Orthorhombic ZrNi5B2 from first principles

The starting structure is a calculated one from the Alexandria database (agm003475681).

How was it computed?
r2SCAN: meta-GGA DFT (our DFT code), gave the structure
HSE06: hybrid DFT (our DFT code), at the r2SCAN geometry
PBEsol: plane-wave DFT (our DFT code), relaxed for itself

Computing times, on virtual CPUs of a shared Intel Xeon server
Method | k-points | One run
r2SCAN (our DFT code) | 12×12×12 | 2.7 min on 2 CPUs
r2SCAN (VASP) | 12×12×12 | not given
PBEsol (our DFT code) | 12×12×12 | 2 min on 2 CPUs
r2SCAN+rVV10 (our DFT code) | 12×12×12 | 4 min on 2 CPUs
HSE06 (our DFT code) | 11×11×11 | 2.4 min on 16 CPUs
HISS (our DFT code) | 11×11×11 | 1.7 min on 16 CPUs
One run is the wall time to compute the 8-atom cell from scratch, at fixed geometry with those k-points, plus any analysis of its bands, orbitals and charges, which differs between methods.

The properties listed below are for a state with no moment on Ni. HSE06 tends to make a metal's bands too wide and its moments too large, so a GGA is often nearer to measurement. The density of states is a broadened average over interpolated bands, and can be 20% or more from the value at the Fermi level itself.

What does the calculation predict?
Property | Method and value
Formation energy (eV/atom) | r2SCAN gives −0.464, PBEsol gives −0.505
Volume per atom (Å³) | r2SCAN gives 10.43, PBEsol gives 10.33
Bulk modulus (GPa) | PBEsol gives 242
Density of states at E_F (states/eV per atom) | r2SCAN gives 0.41, HSE06 gives 0.27, PBEsol gives 0.43
Shear modulus (GPa) | PBEsol gives 117
Debye temperature from elasticity (K) | PBEsol gives 578

It has no band gap in r2SCAN, and the states at the Fermi level are mainly Ni d. It has none in HSE06 or HISS either.

What is known of its stability?
At 0 K, PBEsol finds no imaginary vibration at the zone centre.

Where are the atoms?
The crystal is orthorhombic (Immm). Its primitive cell in fractional coordinates:
a, b, c = 5.338, 5.338, 5.338 Å; α, β, γ = 143.01°, 110.32°, 81.61°
B 0.2514 0.7514 0.5
B 0.7486 0.2486 0.5
Ni 0.5 0 0.5
Ni 0.5373 0.3446 0.1927
Ni 0.4627 0.6554 0.8073
Ni 0.1519 0.3446 0.8073
Ni 0.8481 0.6554 0.1927
Zr 0 0 0